MgRuPtIn (P4/mmm)

This crystal was derived from MgCo2Sn (P4/mmm) by replacing Sn by In, then making a 2 + 2 superlattice of Co and Pt (001) planes, then replacing Co by Ru.

Method
We optimised the atoms and lattice with plane-wave r2SCAN in VASP, keeping the symmetry. For comparison we relaxed it with PBEsol (VASP) and the machine-learned potential SevenNet-0.

Computing times, on virtual CPUs of a shared Intel Xeon server
Method | k-points | One run
r2SCAN (VASP) | 8×8×3 | not given
r2SCAN (GPAW) | 8×8×3 | 9.7 min on 8 CPUs
PBEsol (VASP) | 8×8×3 | not given
r2SCAN-L (VASP) | 8×8×3 | not given
SevenNet-0 | n/a | under 1 s on 1 CPU
One run is the wall time to compute the 16-atom cell from scratch, at fixed geometry with those k-points, plus any analysis of its bands, orbitals and charges, which differs between methods.

The density of states is a broadened average over interpolated bands, and can be 20% or more from the value at the Fermi level itself.

Structure
data_MgRuPtIn
_symmetry_space_group_name_H-M 'P4/mmm'
_symmetry_Int_Tables_number 123
_cell_length_a 4.547
_cell_length_b 4.547
_cell_length_c 12.532
_cell_angle_alpha 90
_cell_angle_beta 90
_cell_angle_gamma 90
loop_
_atom_site_label
_atom_site_fract_x
_atom_site_fract_y
_atom_site_fract_z
Mg1 0 0 0.2557
Mg2 0 0 0
Mg3 0 0 0.5
Pt1 0 0.5 0.1252
Ru1 0 0.5 0.3768
In1 0.5 0.5 0.256
In2 0.5 0.5 0
In3 0.5 0.5 0.5

Stability
At 0 K, SevenNet-0 finds no imaginary vibration in a supercell of 64 atoms.

Properties
Formation energy (eV/atom): r2SCAN gives −0.335, PBEsol gives −0.253, SevenNet-0 gives −0.355
Volume per atom (Å³): r2SCAN gives 16.19, PBEsol gives 15.97, SevenNet-0 gives 16.67
Bulk modulus (GPa): SevenNet-0 gives 135
Density of states within 0.4 eV of E_F (states/eV per atom): r2SCAN gives 0.69, PBEsol gives 0.73

It has no band gap in r2SCAN, and the states at the Fermi level are mainly Ru d.